Relaxed structures: CaO2

Hydrostatic pressure was applied to CaO2. The atoms and the lattice relaxed at each pressure.

CaO2 (Immm), relaxed in r2SCAN-L (VASP):
{"group": "Immm", "cell": {"a": 4.008, "b": 4.179, "c": 4.564}, "sites": [["Ca", "2a", 0, 0, 0], ["O", "4h", 0, 0.1819, 0.5]]}

CaO2 (Immm), relaxed in vdW-DF-cx (SIESTA):
{"group": "Immm", "cell": {"a": 4.031, "b": 4.146, "c": 4.575}, "sites": [["Ca", "2a", 0, 0, 0], ["O", "4h", 0, 0.1824, 0.5]]}

CaO2 (Immm), at 2.5 GPa, relaxed in r2SCAN (VASP):
{"group": "Immm", "cell": {"a": 3.984, "b": 4.142, "c": 4.55}, "sites": [["Ca", "2a", 0, 0, 0], ["O", "4h", 0, 0.1808, 0.5]]}

CaO2 (Immm), at 2.5 GPa, relaxed in PBEsol (VASP):
{"group": "Immm", "cell": {"a": 3.966, "b": 4.103, "c": 4.523}, "sites": [["Ca", "2a", 0, 0, 0], ["O", "4h", 0, 0.181, 0.5]]}

CaO2 (Immm), at 2.5 GPa, relaxed in r2SCAN-L (VASP):
{"group": "Immm", "cell": {"a": 3.989, "b": 4.133, "c": 4.533}, "sites": [["Ca", "2a", 0, 0, 0], ["O", "4h", 0, 0.1834, 0.5]]}

CaO2 (Immm), at 2.5 GPa, relaxed in vdW-DF-cx (SIESTA):
{"group": "Immm", "cell": {"a": 4.007, "b": 4.1, "c": 4.541}, "sites": [["Ca", "2a", 0, 0, 0], ["O", "4h", 0, 0.1839, 0.5]]}

CaO2 (Immm), at 5 GPa, relaxed in r2SCAN (VASP):
{"group": "Immm", "cell": {"a": 3.964, "b": 4.102, "c": 4.521}, "sites": [["Ca", "2a", 0, 0, 0], ["O", "4h", 0, 0.1822, 0.5]]}

CaO2 (Immm), at 5 GPa, relaxed in PBEsol (VASP):
{"group": "Immm", "cell": {"a": 3.946, "b": 4.061, "c": 4.493}, "sites": [["Ca", "2a", 0, 0, 0], ["O", "4h", 0, 0.1825, 0.5]]}

CaO2 (Immm), at 5 GPa, relaxed in r2SCAN-L (VASP):
{"group": "Immm", "cell": {"a": 3.967, "b": 4.093, "c": 4.504}, "sites": [["Ca", "2a", 0, 0, 0], ["O", "4h", 0, 0.1847, 0.5]]}

CaO2 (Immm), at 5 GPa, relaxed in vdW-DF-cx (SIESTA):
{"group": "Immm", "cell": {"a": 3.986, "b": 4.058, "c": 4.509}, "sites": [["Ca", "2a", 0, 0, 0], ["O", "4h", 0, 0.1853, 0.5]]}

CaO2 (Immm), at 10 GPa, relaxed in r2SCAN (VASP):
{"group": "Immm", "cell": {"a": 3.93, "b": 4.03, "c": 4.469}, "sites": [["Ca", "2a", 0, 0, 0], ["O", "4h", 0, 0.1845, 0.5]]}

CaO2 (Immm), at 10 GPa, relaxed in PBEsol (VASP):
{"group": "Immm", "cell": {"a": 3.915, "b": 3.988, "c": 4.44}, "sites": [["Ca", "2a", 0, 0, 0], ["O", "4h", 0, 0.185, 0.5]]}

CaO2 (Immm), at 10 GPa, relaxed in r2SCAN-L (VASP):
{"group": "Immm", "cell": {"a": 3.932, "b": 4.022, "c": 4.451}, "sites": [["Ca", "2a", 0, 0, 0], ["O", "4h", 0, 0.187, 0.5]]}

CaO2 (Immm), at 10 GPa, relaxed in vdW-DF-cx (SIESTA):
{"group": "Immm", "cell": {"a": 3.953, "b": 3.982, "c": 4.453}, "sites": [["Ca", "2a", 0, 0, 0], ["O", "4h", 0, 0.188, 0.5]]}
